Crystal record: HfIrSi (Pnma)

This crystal was derived from HfPdSi (Pnma) by replacing Pd by Ir.

How was it computed?
We optimised the atoms and lattice with plane-wave r2SCAN in our DFT code, keeping the symmetry. For comparison we relaxed it with the hybrid HSE06 (our DFT code) and the machine-learned potential PET-OMAD-S.

Computing times, on virtual CPUs of a shared AMD EPYC server
Method | k-points | One run
r2SCAN (our DFT code) | 5×8×4 | 83 s on 1 CPU
r2SCAN (VASP) | 5×8×4 | not given
HSE06 (our DFT code) | 5×8×4 | 88 s on 8 CPUs
HISS (our DFT code) | 5×8×4 | 65 s on 8 CPUs
PET-OMAD-S | n/a | under 1 s on 1 CPU
One run is the wall time to compute the 12-atom cell from scratch, at fixed geometry with those k-points, plus any analysis of its bands, orbitals and charges, which differs between methods.

HSE06 tends to make a metal's bands too wide and its moments too large, so a GGA is often nearer to measurement. The density of states is a broadened average over interpolated bands, and can be 20% or more from the value at the Fermi level itself.

Where are the atoms?
Orthorhombic, Pnma (No. 62), with a = 6.482 Å, b = 3.938 Å, c = 7.375 Å
Si 4c (0.277, 1/4, 0.119)
Ir 4c (0.153, 1/4, 0.434)
Hf 4c (0.019, 1/4, 0.819)

What is known of its stability?
At 0 K, PET-OMAD-S finds no imaginary vibration in a supercell of 48 atoms.

What does the calculation predict?
Method | Formation energy (eV/atom) | Volume per atom (Å³) | Bulk modulus (GPa) | Density of states within 0.4 eV of E_F (states/eV per atom)
r2SCAN | −1.157 | 15.69 | n/a | 0.48
HSE06 | −1.241 | 15.64 | n/a | 0.41
PET-OMAD-S | −1.129 | 15.51 | 202 | n/a

It has no band gap in r2SCAN, and the states at the Fermi level are mainly Hf d and Ir d. It has none in HSE06 or HISS either.

What has been measured?
The measured lattice constant b is 3.912 Å (Bhattacharyya et al., 2020; one of 2 reports), while r2SCAN gives 3.938 Å. The measured lattice constant a is 6.523 Å (Bhattacharyya et al., 2020; one of 2 reports), while r2SCAN gives 6.482 Å. The measured lattice constant c is 7.353 Å (Bhattacharyya et al., 2020; one of 2 reports), while r2SCAN gives 7.375 Å. The measured volume per atom is 15.64 Å³ (Bhattacharyya et al., 2020; one of 2 reports), while r2SCAN gives 15.69 Å³.